Relaxed structures: TiRh3

The amount of Zr in TiRh3 was varied, by putting it in place of one Ti atom in cells of 32 and 16 atoms. In each cell the atoms and the lattice relaxed.

TiRh3 (Pm-3m), relaxed in LDA (VASP):
{"group": "Pm-3m", "cell": {"a": 3.773}, "sites": [["Rh", "3c", 0, 0.5, 0.5], ["Ti", "1a", 0, 0, 0]]}

TiRh3 (Pm-3m), relaxed in r2SCAN+SOC (our DFT code):
{"group": "Pm-3m", "cell": {"a": 3.821}, "sites": [["Rh", "3c", 0, 0.5, 0.5], ["Ti", "1a", 0, 0, 0]]}

TiRh3 (Pm-3m), relaxed in HISS (our DFT code):
{"group": "Pm-3m", "cell": {"a": 3.791}, "sites": [["Rh", "3c", 0, 0.5, 0.5], ["Ti", "1a", 0, 0, 0]]}

Zr substituting for Ti in TiRh3 (Pm-3m), 12.5% Zr, relaxed in r2SCAN (our DFT code):
{"group": "Pm-3m", "cell": {"a": 7.67}, "sites": [["Rh", "12i", 0, 0.2542, 0.2542], ["Rh", "12j", 0.2508, 0.2508, 0.5], ["Ti", "1b", 0.5, 0.5, 0.5], ["Ti", "3c", 0, 0.5, 0.5], ["Ti", "3d", 0, 0, 0.5], ["Zr", "1a", 0, 0, 0]]}

Zr substituting for Ti in TiRh3 (Pm-3m), 12.5% Zr, relaxed in PBEsol (our DFT code):
{"group": "Pm-3m", "cell": {"a": 7.627}, "sites": [["Rh", "12i", 0, 0.2541, 0.2541], ["Rh", "12j", 0.2507, 0.2507, 0.5], ["Ti", "1b", 0.5, 0.5, 0.5], ["Ti", "3c", 0, 0.5, 0.5], ["Ti", "3d", 0, 0, 0.5], ["Zr", "1a", 0, 0, 0]]}

Zr substituting for Ti in TiRh3 (Pm-3m), 12.5% Zr, relaxed in r2SCAN+SOC (our DFT code):
{"group": "Pm-3m", "cell": {"a": 7.67}, "sites": [["Rh", "12i", 0, 0.2543, 0.2543], ["Rh", "12j", 0.2507, 0.2507, 0.5], ["Ti", "1b", 0.5, 0.5, 0.5], ["Ti", "3c", 0, 0.5, 0.5], ["Ti", "3d", 0, 0, 0.5], ["Zr", "1a", 0, 0, 0]]}

Zr substituting for Ti in TiRh3 (Pm-3m), 12.5% Zr, relaxed in HSE06 (our DFT code):
{"group": "Pm-3m", "cell": {"a": 7.634}, "sites": [["Rh", "12i", 0, 0.2541, 0.2541], ["Rh", "12j", 0.2507, 0.2507, 0.5], ["Ti", "1b", 0.5, 0.5, 0.5], ["Ti", "3c", 0, 0.5, 0.5], ["Ti", "3d", 0, 0, 0.5], ["Zr", "1a", 0, 0, 0]]}

Zr substituting for Ti in TiRh3 (Pm-3m), 25% Zr, relaxed in r2SCAN (our DFT code):
{"group": "Im-3m", "cell": {"a": 7.699}, "sites": [["Rh", "24h", 0, 0.2537, 0.2537], ["Ti", "6b", 0, 0, 0.5], ["Zr", "2a", 0, 0, 0]]}

Zr substituting for Ti in TiRh3 (Pm-3m), 25% Zr, relaxed in PBEsol (our DFT code):
{"group": "Im-3m", "cell": {"a": 7.655}, "sites": [["Rh", "24h", 0, 0.2536, 0.2536], ["Ti", "6b", 0, 0, 0.5], ["Zr", "2a", 0, 0, 0]]}

Zr substituting for Ti in TiRh3 (Pm-3m), 25% Zr, relaxed in LDA (VASP):
{"group": "Im-3m", "cell": {"a": 7.603}, "sites": [["Rh", "24h", 0, 0.2538, 0.2538], ["Ti", "6b", 0, 0, 0.5], ["Zr", "2a", 0, 0, 0]]}

Zr substituting for Ti in TiRh3 (Pm-3m), 25% Zr, relaxed in r2SCAN+SOC (our DFT code):
{"group": "Im-3m", "cell": {"a": 7.699}, "sites": [["Rh", "24h", 0, 0.2537, 0.2537], ["Ti", "6b", 0, 0, 0.5], ["Zr", "2a", 0, 0, 0]]}

Zr substituting for Ti in TiRh3 (Pm-3m), 25% Zr, relaxed in HISS (our DFT code):
{"group": "Im-3m", "cell": {"a": 7.641}, "sites": [["Rh", "24h", 0, 0.2531, 0.2531], ["Ti", "6b", 0, 0, 0.5], ["Zr", "2a", 0, 0, 0]]}

Zr substituting for Ti in TiRh3 (Pm-3m), 25% Zr, relaxed in HSE06 (our DFT code):
{"group": "Im-3m", "cell": {"a": 7.662}, "sites": [["Rh", "24h", 0, 0.2533, 0.2533], ["Ti", "6b", 0, 0, 0.5], ["Zr", "2a", 0, 0, 0]]}
